Relaxed structures: BiSCl

One point defect at a time was put into BiSCl: S vacancy; S-on-Cl antisite; H interstitial. The perfect cell has 24 atoms. Its lattice was held, and the atoms relaxed.

BiSCl (Pnma), relaxed in PBE+D3(BJ) (Quantum ESPRESSO):
{"group": "Pnma", "cell": {"a": 7.784, "b": 3.995, "c": 9.773}, "sites": [["Bi", "4c", 0.144, 0.25, 0.8649], ["Cl", "4c", 0.0156, 0.25, 0.3127], ["S", "4c", 0.179, 0.75, 0.0519]]}

A neutral S vacancy in BiSCl (Pnma), 24-atom cell, relaxed in PBE+D3(BJ) (Quantum ESPRESSO):
23
Lattice="0 -7.9902 0 7.7845 -3.9951 0 0 3.9951 9.7734" pbc="T T T"
S 6.453 -11.045 0.485
S 6.303 -7.026 0.511
Bi 1.063 -2.654 1.03
Bi 1.104 -6.741 1.474
Cl 3.791 -9.002 1.734
Cl 3.731 -5.051 1.859
Cl 7.643 -4.953 3.004
Cl 7.736 -9.112 3.151
Bi 5.007 -7.023 3.573
Bi 4.973 -2.985 3.562
S 2.516 -7.092 4.345
S 2.471 -2.963 4.347
S 5.243 -5.008 5.378
S 5.322 -1.036 5.427
Bi 2.719 -5.022 6.131
Bi 2.794 -1.058 6.254
Cl 0.182 -2.959 6.738
Cl 0.159 0.882 6.662
Cl 3.784 -3.163 7.984
Cl 3.869 1.116 7.974
Bi 6.627 -5.054 8.422
Bi 7.111 -1.106 8.622
S 1.347 -0.911 9.284

A neutral S-on-Cl antisite in BiSCl (Pnma), 24-atom cell, spin-polarized, relaxed in PBE+D3(BJ) (Quantum ESPRESSO):
24
Lattice="0 -7.9902 0 7.7845 -3.9951 0 0 3.9951 9.7734" pbc="T T T"
S 6.379 -10.987 0.517
S 6.372 -6.991 0.535
Bi 1.062 -6.991 1.277
Bi 1.105 -2.996 1.331
Cl 3.769 -8.985 1.828
Cl 3.769 -4.998 1.828
Cl 7.689 -8.997 3.078
Cl 7.689 -4.986 3.078
Bi 5 -2.996 3.508
Bi 5.039 -6.991 3.562
S 2.519 -6.991 4.373
S 2.495 -2.996 4.368
S 5.307 -4.974 5.378
S 5.307 -1.019 5.378
Bi 2.77 -4.996 6.196
Bi 2.77 -0.997 6.196
Cl 0.119 -2.996 6.742
S 0.216 0.999 6.904
Cl 4.011 0.999 7.922
Cl 4.012 -2.996 7.959
Bi 6.632 -4.947 8.417
Bi 6.632 -1.045 8.417
S 1.375 -0.962 9.244
S 1.375 2.959 9.244

A neutral H interstitial in BiSCl (Pnma), 24-atom cell, relaxed in PBE+D3(BJ) (Quantum ESPRESSO):
25
Lattice="0 -7.9902 0 7.7845 -3.9951 0 0 3.9951 9.7734" pbc="T T T"
S 6.31 -10.976 0.399
S 6.31 -7.1 0.399
Bi 1.002 -7.061 1.292
Bi 1.002 -3.025 1.292
Cl 3.686 -9.038 1.796
Cl 3.802 -5.043 1.813
Cl 7.545 -9.038 3.032
Cl 7.541 -5.043 2.995
Bi 4.951 -7.06 3.533
Bi 4.951 -3.026 3.533
S 2.395 -7.029 4.266
S 2.395 -3.056 4.266
S 5.128 -5.043 5.361
S 5.114 -1.048 5.374
Bi 2.538 -5.043 6.068
Bi 2.558 -1.048 6.091
Cl 0.023 -3.065 6.665
Cl 0.023 0.97 6.665
Cl 3.862 -3.006 7.865
Cl 3.862 0.911 7.865
Bi 6.057 -5.043 8.319
Bi 6.604 -1.048 8.347
S 1.411 -1.048 9.247
S 1.31 2.948 9.24
H 2.741 -1.048 9.545
